Tetragonal SrPd2Sn2 from first principles

This crystal was derived from SrAg2Sn2 (I4/mmm) by replacing Ag by Pd.

Our DFT code relaxed the cell in r2SCAN, with our DFT code's soft PAW datasets, plane waves to 500 eV, Gaussian smearing of 0.1 eV. A copy was also relaxed with PBEsol (our DFT code).

Computing times, on virtual CPUs of a shared AMD EPYC server
Method | k-points | One run
r2SCAN (our DFT code) | 8×8×8 | 44 s on 1 CPU
PBEsol (our DFT code) | 8×8×8 | 18 s on 1 CPU
r2SCAN+SOC (our DFT code) | 8×8×8 | 45 s on 2 CPUs
TM (VASP) | 8×8×8 | not given
HSE06 (our DFT code) | 7×7×7 | 57 s on 4 CPUs
PBEsol+DMFT (w2dynamics) | 8×8×8 | not given
One run is the wall time to compute the 5-atom cell from scratch, at fixed geometry with those k-points, plus any analysis of its bands, orbitals and charges, which differs between methods. DMFT's k-points and times are for primitive cells, which can have fewer atoms, and one run covers its bands and all the iterations of its loop.

A machine-learned potential finds that this structure, once disturbed, distorts and gains at least 20 meV per atom. The plasma energy is the unscreened one, from the bands' slopes on the Fermi surface, which was sampled on a fine grid of its own, and not on the k-mesh. It is not the plasmon's energy, which is shifted by transitions between bands. Among metals that have been measured, Drude fits to optical data mostly come within 10% of such values for simple and noble metals. They are up to about 40% lower for transition metals and their compounds, and lower still for strongly correlated ones. The mean over directions is a root mean square. The product ρλ of resistivity and mean free path follows from the Fermi surface alone, which was sampled on a fine grid of its own, and not on the k-mesh. It assumes one mean free path λ for all electrons, and gives neither ρ nor λ by itself. The smaller it is, the less resistivity a thin film's or wire's surfaces add. As a guide to real films it is rough: among metals that have been measured, fits to resistivity against thickness match it for some, and are larger for most, at times tenfold. The mean over directions is a harmonic one.

Property | r2SCAN | PBEsol
Formation energy (eV/atom) | −0.725 | −0.710
Volume per atom (Å³) | 23.91 | 23.32
Drude plasma energy (mean over directions), in eV | 5.44 | 5.41
Resistivity times mean free path, ρλ (mean over directions), in 10⁻¹⁶ Ω m² | 12.7 | 12.2

It has no band gap in r2SCAN, and the states at the Fermi level are mainly Sn p and Pd d. It has none in HSE06 either. Dynamical mean-field theory (PBEsol+DMFT in w2dynamics; U = 5.1 eV and J = 0.7 eV on Pd d) describes the paramagnet at 600 K. Such results depend on U and J. The paramagnet is a Fermi liquid. It has a mass enhancement of 1.0 and no large unscreened d moment.

At 0 K, PBEsol finds it unstable, with imaginary vibration at the zone centre (down to 29i cm⁻¹).

{"space_group": "I4/mmm (No. 139)", "abc_angstrom": [4.702, 4.702, 10.814], "angles": [90, 90, 90], "sites": [["Sr", "2a", 0, 0, 0], ["Pd", "4d", 0, 0.5, 0.25], ["Sn", "4e", 0, 0, 0.3635]]}